Relaxed structures from a DFT study of K on Si's site in Si2ON2 (Cmc21)

They can include metastable forms and reference structures, such as a clean host or a free molecule. Learned potentials proposed many of the starting structures, and made any amorphous part.

A periodic cell (KN64O32Si63, charge -1, atomic moments summing to 1.4 μB), relaxed in r2SCAN:
160
Lattice="-8.8846 0 9.712 8.8846 0 9.712 -8.8846 11.0019 0" pbc="T T T"
N -6.316 7.544 0.724
O -0.163 0.813 0.751
Si -2.89 1.903 2.44
Si -1.571 4.659 2.435
Si -6.018 7.472 2.422
Si -7.411 10.219 2.383
O -4.446 7.125 2.7
O -8.942 9.807 2.776
N 1.929 0.701 3.141
N -2.011 0.648 3.21
N -2.478 3.412 3.194
N -6.945 6.216 3.161
N -6.425 8.966 3.169
Si 1.57 0.842 4.809
Si -7.313 6.357 4.834
Si -6.033 9.106 4.826
Si -1.582 0.808 4.856
Si -5.995 3.595 4.85
Si -2.853 3.561 4.867
Si -1.572 6.32 4.864
Si -11.766 9.064 4.868
Si -2.876 9.075 4.875
O -0.009 1.154 5.081
O -4.421 3.916 5.095
O -8.892 6.642 5.096
O -4.451 9.399 5.094
N -6.368 2.094 5.614
N -2.498 2.054 5.625
N 2.496 2.067 5.608
N -1.926 4.805 5.615
N -6.908 4.855 5.587
N -6.402 7.598 5.597
N -2.506 7.553 5.617
N -10.834 10.304 5.624
N -6.943 10.346 5.599
Si -2.866 1.911 7.299
Si 2.878 1.925 7.277
Si -6.008 1.959 7.321
Si -7.259 4.717 7.257
Si -1.551 4.66 7.287
Si 1.591 4.682 7.273
Si -11.755 7.412 7.294
Si -2.882 7.4 7.29
Si -6.029 7.453 7.268
Si -1.573 10.142 7.327
Si -10.463 10.166 7.291
Si -7.321 10.2 7.264
O -8.857 4.386 7.466
O 0.023 4.359 7.526
O -4.463 7.091 7.512
O -8.887 9.868 7.53
O -4.438 1.616 7.557
O 4.455 1.605 7.551
N -7.086 0.763 7.853
N 1.938 0.697 8.04
N -2.434 3.401 8.048
N 2.505 3.437 8.033
N -6.32 3.509 8.03
N -6.961 6.225 8.029
N -1.946 6.162 8.047
N 1.949 6.194 8.029
N -6.417 8.951 8.026
N -1.962 0.659 8.059
N -10.843 6.163 8.051
N -11.36 8.91 8.054
N -2.533 8.903 8.056
K -8.64 2.905 9.53
Si -1.593 0.828 9.73
Si 1.551 0.845 9.71
Si 5.968 3.549 9.726
Si -5.847 3.606 9.724
Si -2.8 3.594 9.718
Si 2.842 3.587 9.71
Si -10.482 6.305 9.724
Si -7.314 6.323 9.71
Si -1.551 6.316 9.722
Si 1.576 6.345 9.702
Si -2.958 8.996 9.723
Si -14.865 9.08 9.674
Si -11.737 9.076 9.723
Si -6.093 9.08 9.705
Si 7.282 0.687 9.842
O 4.412 3.947 9.939
O -4.315 4.137 9.88
O 0.012 6.72 9.945
O -4.524 9.323 9.935
O -13.301 9.425 9.945
O -0.021 1.188 9.95
O -8.902 6.581 9.955
N -6.153 2.145 10.429
N 6.309 2.038 10.466
N -2.533 2.064 10.485
N 2.486 2.079 10.471
N -10.85 4.788 10.473
N -6.875 4.838 10.456
N -1.81 4.782 10.473
N 1.9 4.821 10.459
N -2.554 7.492 10.47
N -11.385 7.558 10.482
N -6.462 7.591 10.481
N -15.968 10.059 10.455
N -2.148 10.222 10.533
N -10.807 10.31 10.485
N -6.978 10.34 10.473
Si -5.991 1.915 12.055
Si 2.854 1.939 12.15
Si -7.271 4.668 12.126
Si 1.576 4.696 12.146
Si -6.043 7.434 12.141
Si -1.607 10.151 12.149
Si -2.891 1.907 12.169
Si -1.546 4.655 12.165
Si -11.756 7.422 12.16
Si -2.9 7.396 12.152
Si -10.449 10.17 12.163
Si -7.317 10.193 12.157
O -8.868 4.338 12.298
O 4.417 1.615 12.418
O -4.478 7.07 12.38
O -8.88 9.833 12.412
O -4.435 1.577 12.51
O 0.021 4.353 12.47
N -1.93 0.675 12.915
N 1.922 0.705 12.908
N -6.378 3.429 12.895
N -2.484 3.418 12.912
N 2.519 3.462 12.887
N -10.828 6.169 12.901
N -6.967 6.19 12.89
N -1.961 6.161 12.902
N -11.37 8.925 12.915
N -2.529 8.893 12.919
N -6.375 8.953 12.896
Si -1.567 0.815 14.594
Si 1.575 0.841 14.598
Si -6.009 3.566 14.552
Si -2.871 3.556 14.584
Si -7.312 6.324 14.564
Si -1.581 6.321 14.569
Si -6.022 9.09 14.578
O -0.001 1.167 14.838
O -4.438 3.89 14.83
O -8.885 6.646 14.82
O -4.45 9.401 14.849
N -6.927 4.819 15.316
N -1.953 4.811 15.328
N -6.383 7.564 15.309
N -2.505 7.553 15.337
N -6.979 10.31 15.32
N -2.487 2.055 15.359
N -10.838 10.312 15.357
Si -2.839 1.883 17.04
Si -1.573 4.671 16.989
Si -6.005 7.433 16.98
Si -7.35 10.171 17.025
O -4.44 7.08 17.244
O -8.901 9.735 17.231
N -6.339 8.952 17.713
N -1.91 0.65 17.819
N -2.453 3.41 17.779

A periodic cell (KN64O32Si63, charge +1), relaxed in r2SCAN:
160
Lattice="-8.8846 0 9.712 8.8846 0 9.712 -8.8846 11.0019 0" pbc="T T T"
O -0.046 0.716 0.685
N -6.448 7.739 0.743
Si -2.829 1.915 2.422
Si -6.028 7.509 2.407
Si -7.412 10.21 2.549
O -4.459 7.151 2.632
O -8.926 9.706 2.62
N -6.96 6.261 3.137
N -1.933 0.657 3.203
N -2.442 3.428 3.178
N -6.397 8.987 3.224
N 1.838 0.668 3.335
Si -5.955 3.611 4.801
Si -2.846 3.594 4.844
Si -1.546 6.332 4.836
Si -7.327 6.387 4.802
Si -1.602 0.819 4.875
Si -6.004 9.104 4.898
Si 1.518 0.836 4.99
O -4.402 4.009 5.068
O -8.896 6.684 5.104
O -4.427 9.395 5.127
O -0.045 1.159 5.234
N -6.939 4.867 5.513
N -6.311 2.121 5.552
N -2.538 2.071 5.595
N 2.51 2.074 5.637
N -1.891 4.818 5.592
N -6.388 7.573 5.64
N -2.463 7.575 5.595
N -10.833 10.302 5.614
N -6.944 10.315 5.673
Si -7.317 4.683 7.134
Si -6.028 1.889 7.269
Si -2.881 1.933 7.274
Si 2.917 1.942 7.31
Si -1.51 4.675 7.26
Si 1.62 4.702 7.27
Si -11.8 7.447 7.273
Si -5.93 7.434 7.29
Si -2.798 7.43 7.268
Si -10.463 10.182 7.283
Si -7.324 10.176 7.331
O 0.056 4.348 7.514
O -8.88 4.518 7.475
O -4.377 7.092 7.52
O 4.489 1.606 7.551
O -4.441 1.665 7.565
O -8.894 9.875 7.574
N -7.081 0.819 7.907
N -6.337 3.512 7.914
N -1.962 0.686 8.031
N -2.434 3.435 8.014
N 2.555 3.473 8.033
N -10.923 6.175 8.025
N -1.893 6.18 8.026
N 1.933 6.243 8.017
N -11.366 8.931 8.039
N -2.498 8.935 8.035
N 1.971 0.695 8.055
N -6.447 8.877 8.063
N -6.661 6.029 8.165
Si -5.796 4.466 9.186
K -8.5 2.797 9.387
Si -14.819 9.175 9.639
Si -1.581 0.848 9.697
Si 1.559 0.881 9.718
Si -11.735 3.546 9.716
Si -2.797 3.604 9.672
Si 2.897 3.629 9.708
Si -10.525 6.33 9.679
Si -1.549 6.333 9.706
Si 1.575 6.413 9.691
Si -2.938 9.026 9.696
Si -11.703 9.095 9.709
Si -6.083 9.1 9.731
Si 7.363 0.687 9.822
O -4.378 4.109 9.8
Si -7.373 6.41 9.756
O -8.932 6.694 9.784
O -0.017 1.224 9.935
O -4.51 9.337 9.912
O 4.478 3.917 9.952
O 0.006 6.7 9.977
O -13.269 9.443 9.956
N -2.554 2.082 10.447
N -10.794 4.811 10.442
N -6.905 4.873 10.427
N 2 4.911 10.444
N -2.544 7.519 10.446
N 2.496 2.122 10.454
N 6.442 2.057 10.464
N -1.874 4.807 10.457
N -11.381 7.579 10.469
N -6.454 7.606 10.507
N -10.787 10.334 10.465
N -2.136 10.252 10.518
N -6.975 10.361 10.466
N -6.031 0.774 10.579
N -15.435 10.632 10.692
Si -2.852 1.919 12.137
Si 2.897 1.96 12.122
Si -10.435 4.677 12.123
Si -7.247 4.655 12.114
Si -1.535 4.67 12.137
Si 1.606 4.726 12.11
Si -11.756 7.442 12.141
Si -2.876 7.408 12.131
Si -1.615 10.147 12.129
Si -10.432 10.184 12.144
Si -6.016 1.723 12.227
Si -6.01 7.443 12.163
Si -7.303 10.213 12.155
O -8.838 4.355 12.262
O -4.424 1.551 12.429
O 4.47 1.63 12.357
O 0.042 4.366 12.376
O -4.449 7.068 12.359
O -8.867 9.851 12.407
N -6.378 3.339 12.801
N 2.558 3.497 12.844
N -1.92 0.692 12.89
N 1.957 0.729 12.876
N -2.473 3.425 12.883
N -10.823 6.185 12.875
N -6.902 6.154 12.887
N -1.935 6.176 12.883
N -11.378 8.95 12.894
N -2.522 8.905 12.908
N -6.367 8.956 12.884
Si -6.01 3.549 14.529
Si -1.534 0.841 14.569
Si 1.603 0.875 14.567
Si -2.858 3.559 14.555
Si -7.285 6.333 14.559
Si -1.588 6.345 14.555
Si -11.727 9.098 14.575
Si -6.034 9.121 14.567
Si -2.897 9.076 14.569
O -4.44 3.876 14.743
O 0.023 1.224 14.785
O -8.859 6.65 14.77
O -4.456 9.424 14.832
N -2.477 2.067 15.337
N -6.911 4.813 15.29
N -1.955 4.824 15.3
N -6.39 7.596 15.306
N -2.534 7.561 15.319
N -10.811 10.341 15.331
N -6.977 10.341 15.276
Si -2.806 1.887 17.025
Si -1.622 4.704 16.966
Si -6.051 7.51 16.983
Si -10.414 10.17 17.011
Si -7.345 10.325 16.993
O -8.87 9.761 17.2
O -4.485 7.173 17.258
N -6.383 9.046 17.73
N -1.86 0.672 17.803
N -2.417 3.411 17.762

A periodic cell (KN64O32Si63, charge +3, atomic moments summing to 1.4 μB), relaxed in r2SCAN:
160
Lattice="-8.8846 0 9.712 8.8846 0 9.712 -8.8846 11.0019 0" pbc="T T T"
N -6.309 7.343 0.828
Si -7.285 10.144 2.442
Si -2.835 1.931 2.475
Si -5.977 7.326 2.5
O -8.872 9.838 2.538
O -4.395 7.046 2.73
N -1.894 0.681 3.176
N 1.94 0.656 3.202
N -2.456 3.439 3.173
N -6.958 6.126 3.205
N -6.361 8.89 3.176
Si -2.824 3.609 4.843
Si -5.95 3.702 4.751
Si -1.542 0.827 4.858
Si 1.581 0.804 4.883
Si -7.336 6.324 4.865
Si -1.536 6.331 4.861
Si -11.742 9.083 4.874
Si -6.009 9.053 4.861
O 0.018 1.155 5.131
O -4.389 3.993 5.058
O -8.896 6.671 5.118
O -4.444 9.398 5.107
N -6.344 2.195 5.433
N 2.529 2.04 5.616
N -2.485 2.077 5.575
N -6.937 4.82 5.596
N -1.886 4.818 5.609
N -6.375 7.541 5.605
N -2.488 7.564 5.598
N -10.815 10.325 5.617
N -6.952 10.283 5.608
Si -5.986 1.914 7.044
Si -2.828 1.936 7.238
Si -1.612 10.123 7.24
Si 2.896 1.879 7.283
Si -7.32 4.615 7.256
Si 1.584 4.627 7.294
Si -1.534 4.666 7.278
Si -11.748 7.405 7.285
Si -5.996 7.369 7.274
Si -2.861 7.386 7.262
Si -7.305 10.127 7.284
Si -10.446 10.165 7.287
O -4.442 1.6 7.418
O 4.476 1.551 7.54
O -8.891 4.327 7.511
O -4.423 7.065 7.528
O 0.019 4.299 7.555
O -8.883 9.852 7.554
N 1.986 0.628 8.029
N -1.969 0.676 8.045
N -6.489 3.26 8
N -2.48 3.425 8.013
N 2.537 3.394 8.021
N -6.866 6.089 8.045
N -10.817 6.17 8.038
N -1.912 6.175 8.033
N -11.371 8.918 8.045
N -6.402 8.867 8.04
N -2.513 8.908 8.031
N 1.947 6.126 8.057
O -16.597 10.708 9.535
K -4.566 0.539 9.693
Si 6.842 0.721 9.664
Si -1.497 0.831 9.7
Si 1.626 0.79 9.695
Si -6.053 3.537 9.673
Si 2.885 3.544 9.692
Si -11.747 3.619 9.694
Si -2.841 3.566 9.683
Si 1.556 6.233 9.724
Si -10.388 6.287 9.7
Si -7.259 6.297 9.712
Si -1.562 6.313 9.71
Si -11.625 8.982 9.733
Si -6.029 9.038 9.705
Si -2.909 8.994 9.694
O -4.452 3.757 9.841
Si -14.773 8.795 9.838
O 0.059 1.153 9.94
O -8.826 6.623 9.916
O -4.454 9.392 9.938
O 4.455 3.904 9.967
O 0.006 6.651 9.975
O -13.222 9.147 10.064
N 2.586 2.014 10.417
N 1.872 4.714 10.436
N -6.356 2.085 10.525
N -2.448 2.063 10.458
N 6.415 2.085 10.479
N -10.771 4.788 10.46
N -6.906 4.788 10.472
N -1.961 4.811 10.463
N -11.265 7.514 10.503
N -2.503 7.539 10.477
N -6.37 7.55 10.504
N -15.645 10.146 10.506
N -10.821 10.325 10.456
N -6.939 10.28 10.464
N -2.004 10.283 10.47
Si -2.854 1.935 12.132
Si 2.927 1.93 12.085
Si 1.542 4.638 12.114
Si -10.4 4.672 12.139
Si -1.584 4.669 12.139
Si -10.459 10.169 12.14
Si -7.321 10.177 12.129
Si -6.046 1.928 12.2
Si -7.265 4.671 12.163
Si -11.713 7.39 12.158
Si -6.018 7.449 12.187
Si -2.868 7.422 12.158
Si -1.566 10.164 12.154
O -4.448 1.561 12.261
O 4.486 1.572 12.377
O -8.837 4.328 12.381
O -0.021 4.306 12.399
O -4.442 7.154 12.432
O -8.888 9.863 12.399
N 1.932 0.72 12.807
N 2.562 3.455 12.81
N -1.953 0.682 12.882
N -2.536 3.44 12.885
N -10.768 6.17 12.903
N -6.918 6.188 12.925
N -1.939 6.181 12.893
N -11.386 8.927 12.881
N -2.491 8.94 12.91
N -6.371 3.43 12.95
N -6.414 8.974 12.98
Si 1.57 1.012 14.423
Si -1.58 0.821 14.545
Si -11.768 9.063 14.549
Si -6.005 3.575 14.613
Si -2.872 3.593 14.561
Si -7.306 6.335 14.594
Si -1.575 6.333 14.567
Si -5.987 9.097 14.643
O 0.009 1.125 14.784
O -8.864 6.683 14.845
O -4.433 3.896 14.856
O -4.43 9.431 14.885
N -2.473 2.077 15.301
N -6.928 4.826 15.345
N -1.939 4.82 15.311
N -2.511 7.567 15.324
N -10.854 10.324 15.302
N -6.424 7.62 15.382
N -6.71 10.648 15.399
N 2.216 0.169 16.686
Si -2.874 1.954 16.948
Si -1.569 4.674 16.977
Si -6.019 7.359 17.032
O -8.915 9.775 17.101
O -4.438 7.088 17.248
N -1.938 0.67 17.724
N -2.499 3.43 17.74
Si -7.494 10.048 17.75
N -6.397 8.789 17.927

A periodic cell (KN64O32Si63, charge -2, atomic moments summing to 0.7 μB), relaxed in r2SCAN:
160
Lattice="-8.8846 0 9.712 8.8846 0 9.712 -8.8846 11.0019 0" pbc="T T T"
N -6.334 7.561 0.714
O -0.26 0.851 0.932
Si -1.575 4.656 2.438
Si -6.035 7.491 2.409
Si -7.422 10.248 2.379
Si -2.918 1.908 2.453
O -4.464 7.138 2.698
O -8.942 9.822 2.819
N 1.934 0.717 3.15
N -2.056 0.643 3.23
N -2.489 3.415 3.196
N -6.957 6.23 3.156
N -6.431 8.984 3.162
Si 1.564 0.849 4.811
Si -5.994 3.592 4.844
Si -7.316 6.359 4.832
Si -6.04 9.114 4.82
Si -1.597 0.814 4.863
Si -2.862 3.57 4.869
Si -1.577 6.325 4.863
Si -11.772 9.066 4.869
Si -2.88 9.088 4.884
O -0.019 1.149 5.081
O -4.423 3.946 5.083
O -8.896 6.65 5.096
O -4.458 9.405 5.097
N -6.347 2.093 5.579
N -2.5 2.067 5.63
N 2.49 2.07 5.617
N -1.928 4.81 5.617
N -6.912 4.857 5.579
N -6.406 7.604 5.593
N -2.506 7.562 5.619
N -10.849 10.309 5.635
N -6.953 10.349 5.601
Si -6.053 1.894 7.313
Si -2.889 1.916 7.3
Si 2.879 1.927 7.283
Si -7.244 4.708 7.255
Si -1.559 4.661 7.29
Si 1.583 4.688 7.276
Si -11.77 7.413 7.299
Si -2.88 7.408 7.291
Si -6.032 7.455 7.263
Si -1.549 10.146 7.341
Si -10.478 10.171 7.301
Si -7.331 10.204 7.264
O -4.449 1.621 7.536
O -8.855 4.412 7.471
O 0.015 4.357 7.529
O -4.463 7.106 7.508
O -8.898 9.872 7.533
O 4.457 1.6 7.558
N -7.066 0.736 7.88
N 1.93 0.702 8.043
N 2.502 3.442 8.033
N -6.319 3.493 8.014
N -6.956 6.224 8.022
N -1.954 6.164 8.049
N 1.937 6.2 8.024
N -6.426 8.954 8.022
N -1.972 0.668 8.063
N -2.439 3.403 8.053
N -10.855 6.166 8.059
N -11.379 8.914 8.06
N -2.532 8.91 8.059
K -8.529 2.586 9.226
Si -14.9 9.107 9.649
Si -1.61 0.834 9.734
Si 1.543 0.85 9.713
Si -5.869 3.594 9.722
Si -2.832 3.598 9.718
Si 2.842 3.599 9.709
Si 5.967 3.553 9.733
Si -10.486 6.312 9.73
Si -7.328 6.318 9.7
Si -1.566 6.311 9.724
Si 1.568 6.358 9.696
Si -2.966 8.991 9.723
Si -11.767 9.081 9.728
Si -6.101 9.078 9.703
Si 7.248 0.696 9.898
O 4.41 3.967 9.932
O -4.337 4.162 9.854
O -8.911 6.625 9.946
O -0.003 6.705 9.948
O -4.53 9.335 9.932
O -13.329 9.435 9.945
O -0.033 1.182 9.957
N -6.923 4.826 10.441
N 6.238 2.031 10.472
N -2.55 2.069 10.495
N 2.479 2.087 10.468
N -6.129 2.163 10.462
N -10.841 4.788 10.476
N -1.839 4.781 10.48
N 1.9 4.834 10.452
N -2.562 7.489 10.473
N -11.403 7.562 10.487
N -6.455 7.58 10.466
N -16.006 10.063 10.45
N -2.152 10.204 10.542
N -10.833 10.317 10.49
N -6.99 10.338 10.465
Si -5.987 1.944 12.066
Si -7.289 4.659 12.118
Si 1.571 4.71 12.138
Si -6.044 7.426 12.128
Si -2.901 1.91 12.183
Si 2.831 1.947 12.153
Si -1.556 4.656 12.168
Si -11.772 7.427 12.164
Si -2.9 7.399 12.159
Si -10.459 10.173 12.165
Si -7.324 10.192 12.153
Si -1.601 10.165 12.158
O -8.88 4.351 12.347
O 4.392 1.623 12.436
O 0.015 4.359 12.448
O -4.477 7.072 12.382
O -8.89 9.829 12.395
O -4.437 1.587 12.552
N -1.933 0.678 12.92
N 1.901 0.708 12.894
N -6.385 3.447 12.915
N -2.484 3.42 12.926
N 2.509 3.478 12.877
N -10.847 6.17 12.903
N -6.97 6.187 12.879
N -1.966 6.162 12.91
N -11.38 8.931 12.922
N -6.376 8.945 12.871
N -2.52 8.894 12.923
Si -1.561 0.818 14.601
Si 1.584 0.834 14.604
Si -6.016 3.573 14.565
Si -2.872 3.555 14.599
Si -7.315 6.322 14.553
Si -1.584 6.324 14.578
Si -6.036 9.081 14.557
O 0.002 1.173 14.828
O -4.44 3.886 14.85
O -8.889 6.649 14.807
O -4.458 9.39 14.826
N -6.937 4.823 15.321
N -1.956 4.815 15.338
N -6.381 7.554 15.294
N -2.505 7.558 15.345
N -6.995 10.283 15.27
N -2.48 2.056 15.374
N -10.847 10.324 15.372
Si -1.57 4.678 17
Si -6.021 7.446 16.972
Si -7.334 10.237 17.004
Si -2.832 1.88 17.057
O -4.453 7.078 17.236
O -8.888 9.725 17.204
N -6.349 8.959 17.691
N -2.443 3.409 17.788
N -1.892 0.656 17.85

A periodic cell (KN64O32Si63, atomic moments summing to 0.7 μB), relaxed in r2SCAN:
160
Lattice="-8.8846 0 9.712 8.8846 0 9.712 -8.8846 11.0019 0" pbc="T T T"
N -2.119 2.03 0.706
N -6.386 7.482 0.81
Si -2.725 1.88 2.349
Si -10.339 10.172 2.394
Si -7.231 10.183 2.401
Si -6.003 7.41 2.475
O -4.422 7.062 2.685
O -8.804 9.843 2.738
N -1.864 0.659 3.177
N 1.957 0.697 3.245
N -2.451 3.396 3.155
N -6.912 6.152 3.227
N -6.367 8.91 3.243
Si -2.867 3.541 4.827
Si -2.889 9.041 4.834
Si -11.74 9.082 4.824
Si -1.561 0.809 4.863
Si 1.568 0.835 4.904
Si -6.015 3.585 4.907
Si -7.3 6.34 4.885
Si -1.569 6.297 4.862
Si -6.022 9.081 4.892
O -4.43 3.883 5.111
O -8.878 6.657 5.113
O -4.442 9.391 5.136
O -0.006 1.18 5.164
N -2.569 2.016 5.596
N -1.919 4.768 5.598
N -2.518 7.533 5.602
N -10.802 10.297 5.61
N -6.475 2.117 5.687
N 2.5 2.082 5.66
N -6.917 4.846 5.656
N -6.399 7.584 5.663
N -6.935 10.331 5.659
Si -1.615 10.11 7.216
Si -3.001 1.906 7.261
Si 2.9 1.925 7.319
Si -1.568 4.635 7.277
Si -7.326 4.738 7.318
Si 1.582 4.668 7.338
Si -11.761 7.411 7.26
Si -6.004 7.446 7.322
Si -2.885 7.393 7.281
Si -10.459 10.17 7.286
Si -7.291 10.193 7.33
Si -6.26 1.969 7.388
O -4.622 1.6 7.545
O 4.471 1.577 7.54
O -8.889 4.397 7.527
O -4.447 7.05 7.548
O 0.004 4.305 7.566
O -8.879 9.922 7.588
N -2.063 0.665 8.047
N -7.471 0.795 8.029
N -2.549 3.408 8.015
N -10.84 6.17 8.03
N -1.932 6.16 8.025
N -11.347 8.901 8.029
N -2.558 8.92 8.009
N 1.974 0.696 8.081
N 2.553 3.44 8.078
N -6.46 3.494 8.114
N -6.936 6.226 8.087
N 1.948 6.178 8.081
N -6.339 8.964 8.087
O -8.426 1.187 9.151
Si 7.67 0.802 9.498
Si -1.566 0.819 9.696
Si 1.595 0.832 9.745
Si -11.608 3.506 9.693
Si 2.954 3.539 9.749
Si -2.865 3.588 9.699
Si -10.417 6.306 9.697
Si -1.555 6.321 9.698
Si -11.721 8.984 9.702
Si -2.784 9.123 9.7
K -4.629 0.541 9.817
Si -6.049 3.67 9.763
Si 1.598 6.274 9.759
Si -7.286 6.403 9.757
Si -14.961 9.008 9.796
Si -5.933 9.126 9.759
O 0 1.12 9.934
O -4.442 3.899 9.946
O -8.864 6.703 9.948
O -13.309 9.14 9.917
O 4.565 3.697 9.996
O 0.017 6.572 9.983
O -4.354 9.474 10.016
N -2.462 7.586 10.446
N -1.699 10.328 10.38
N -2.485 2.075 10.464
N 2.497 2.061 10.511
N -10.754 4.794 10.451
N -1.941 4.814 10.457
N 2.031 4.776 10.505
N -6.918 4.912 10.536
N -11.318 7.523 10.485
N -6.34 7.623 10.519
N -15.695 10.263 10.538
N -10.881 10.313 10.453
N -6.895 10.341 10.513
N -6.298 2.203 10.57
Si -2.855 1.949 12.149
Si -10.418 4.66 12.138
Si -1.538 4.679 12.129
Si -11.741 7.387 12.14
Si -2.835 7.445 12.121
Si -10.467 10.165 12.128
O 4.555 1.584 12.218
Si 2.952 1.901 12.162
Si -6.055 1.965 12.232
Si 1.624 4.641 12.173
Si -7.281 4.717 12.204
Si -5.988 7.459 12.2
Si -7.285 10.193 12.182
O -4.446 1.63 12.347
O 0.032 4.327 12.366
O -8.849 4.361 12.418
O -4.408 7.139 12.411
O -8.879 9.903 12.363
N -1.967 0.676 12.871
N 2.551 3.403 12.936
N -2.489 3.452 12.89
N -10.812 6.155 12.9
N -1.909 6.193 12.871
N -11.383 8.911 12.876
N -2.456 8.962 12.856
N 2.031 0.675 12.965
N -6.386 3.475 12.985
N -6.914 6.22 12.957
N -6.395 8.954 12.968
Si -1.589 0.807 14.543
Si 1.571 0.838 14.624
Si -6.012 3.603 14.643
Si -2.867 3.582 14.563
Si -1.559 6.331 14.55
Si -7.307 6.354 14.625
Si -6.015 9.118 14.647
O -0.019 1.122 14.761
O -8.89 6.644 14.842
O -4.424 9.423 14.814
O -4.43 3.915 14.85
N -2.516 2.054 15.285
N -1.93 4.818 15.301
N -2.509 7.562 15.293
N -10.837 10.286 15.264
N -6.931 4.846 15.384
N -6.404 7.604 15.379
N -6.918 10.367 15.453
Si -2.849 1.897 16.964
Si -1.572 4.677 16.971
Si -6.031 7.447 17.048
Si -7.443 10.151 17.109
O -4.449 7.117 17.238
O -8.972 9.648 17.21
N -1.908 0.637 17.651
N -2.451 3.4 17.716
N -6.42 8.95 17.811

A periodic cell (KN64O32Si63, charge +2, atomic moments summing to 0.7 μB), relaxed in r2SCAN:
160
Lattice="-8.8846 0 9.712 8.8846 0 9.712 -8.8846 11.0019 0" pbc="T T T"
Si -2.856 3.553 0.012
N -6.453 7.739 0.78
Si -2.81 1.922 2.421
Si -6.023 7.497 2.442
O -4.454 7.142 2.648
O -8.906 9.756 2.574
Si -7.377 10.203 2.59
N -1.901 0.677 3.203
N -2.445 3.439 3.187
N -6.956 6.257 3.179
N -6.393 8.975 3.262
N 1.851 0.673 3.356
Si -5.962 3.629 4.83
Si -7.334 6.389 4.838
Si -1.593 0.83 4.886
Si -2.846 3.6 4.856
Si -1.55 6.346 4.852
Si -11.771 9.091 4.869
Si -6.008 9.104 4.939
Si 1.521 0.848 5.014
O -4.407 4 5.104
O -8.903 6.687 5.13
O -0.041 1.18 5.246
O -4.434 9.399 5.156
N -6.332 2.132 5.597
N -2.549 2.072 5.604
N -1.891 4.826 5.6
N -6.944 4.868 5.561
N -2.477 7.582 5.608
N -10.82 10.313 5.623
N 2.5 2.091 5.662
N -6.399 7.575 5.677
N -6.948 10.324 5.698
Si -7.341 4.683 7.178
Si -2.871 1.941 7.288
Si -5.997 1.957 7.291
Si 2.897 1.954 7.336
Si -1.515 4.689 7.27
Si 1.61 4.71 7.297
Si -5.933 7.438 7.322
Si -2.812 7.434 7.283
Si -11.801 7.463 7.285
Si -10.457 10.192 7.296
Si -1.587 10.172 7.284
Si -7.325 10.181 7.358
O 0.048 4.362 7.538
O -8.9 4.514 7.511
O -4.385 7.078 7.542
O 4.467 1.626 7.564
O -4.443 1.661 7.602
O -8.893 9.875 7.598
N -7.138 0.817 7.788
N -1.957 0.697 8.041
N -2.441 3.446 8.018
N -6.384 3.503 7.992
N -10.926 6.189 8.034
N -1.896 6.192 8.038
N 1.935 6.246 8.05
N -11.369 8.946 8.049
N -2.532 8.945 8.042
N 1.96 0.702 8.079
N 2.54 3.482 8.062
N -6.439 8.886 8.096
N -6.654 6.024 8.207
Si -5.796 4.507 9.219
Si 7.388 0.702 9.746
Si -1.584 0.862 9.709
Si 1.55 0.891 9.742
K -8.618 3.041 9.654
Si -2.792 3.625 9.679
Si 2.887 3.63 9.735
Si -10.529 6.344 9.688
Si -1.55 6.351 9.718
Si 1.571 6.414 9.722
Si -11.701 9.108 9.719
Si -2.93 9.054 9.713
Si -14.82 9.165 9.681
O -4.368 4.147 9.792
Si -7.368 6.441 9.797
O -8.932 6.692 9.802
Si -6.066 9.127 9.761
O -0.024 1.237 9.958
O 4.473 3.891 9.987
O 0.004 6.717 9.997
O -4.497 9.382 9.956
O -13.273 9.454 9.969
O -8.82 0.714 10.064
N -2.559 2.1 10.449
N 2.481 2.13 10.485
N 6.507 2.07 10.468
N -10.808 4.826 10.453
N -1.867 4.823 10.467
N -6.875 4.918 10.478
N 2.003 4.917 10.478
N -2.545 7.542 10.46
N -11.381 7.593 10.478
N -6.449 7.637 10.54
N -10.792 10.349 10.477
N -2.086 10.285 10.512
N -6.975 10.377 10.494
N -6.088 0.805 10.576
N -15.434 10.644 10.708
Si -2.858 1.94 12.138
Si 2.906 1.964 12.142
Si -10.443 4.697 12.137
Si -1.534 4.684 12.148
Si 1.602 4.726 12.141
Si -2.872 7.424 12.144
Si -11.755 7.452 12.15
Si -1.609 10.159 12.136
Si -6.024 1.746 12.248
Si -7.24 4.684 12.152
Si -6.009 7.466 12.197
Si -10.442 10.2 12.156
Si -7.312 10.227 12.177
O 4.486 1.631 12.342
O -8.838 4.372 12.254
O -4.434 1.567 12.408
O 0.039 4.367 12.404
O -4.447 7.103 12.393
O -8.876 9.876 12.434
N -6.394 3.352 12.831
N -1.93 0.712 12.892
N 1.969 0.736 12.912
N -2.487 3.446 12.884
N 2.558 3.495 12.878
N -10.816 6.202 12.888
N -6.9 6.178 12.925
N -1.932 6.192 12.893
N -2.508 8.925 12.918
N -11.393 8.963 12.898
N -6.379 8.977 12.923
Si -1.556 0.855 14.572
Si 1.583 0.894 14.584
Si -6.02 3.566 14.558
Si -2.872 3.578 14.556
Si -7.292 6.354 14.593
Si -1.595 6.354 14.569
Si -11.741 9.098 14.578
Si -6.017 9.135 14.595
O 0.007 1.224 14.808
O -4.451 3.899 14.754
O -8.865 6.673 14.799
O -4.447 9.454 14.848
N -2.501 2.082 15.331
N -6.916 4.833 15.32
N -1.963 4.833 15.309
N -6.4 7.623 15.343
N -2.542 7.573 15.329
N -10.824 10.345 15.318
N -6.971 10.367 15.325
Si -2.838 1.907 17.013
Si -1.639 4.715 16.975
Si -6.051 7.504 17.015
Si -7.405 10.225 16.999
O -8.925 9.739 17.206
O -4.486 7.199 17.287
N -1.915 0.672 17.765
N -2.439 3.423 17.767
N -6.406 9.043 17.774
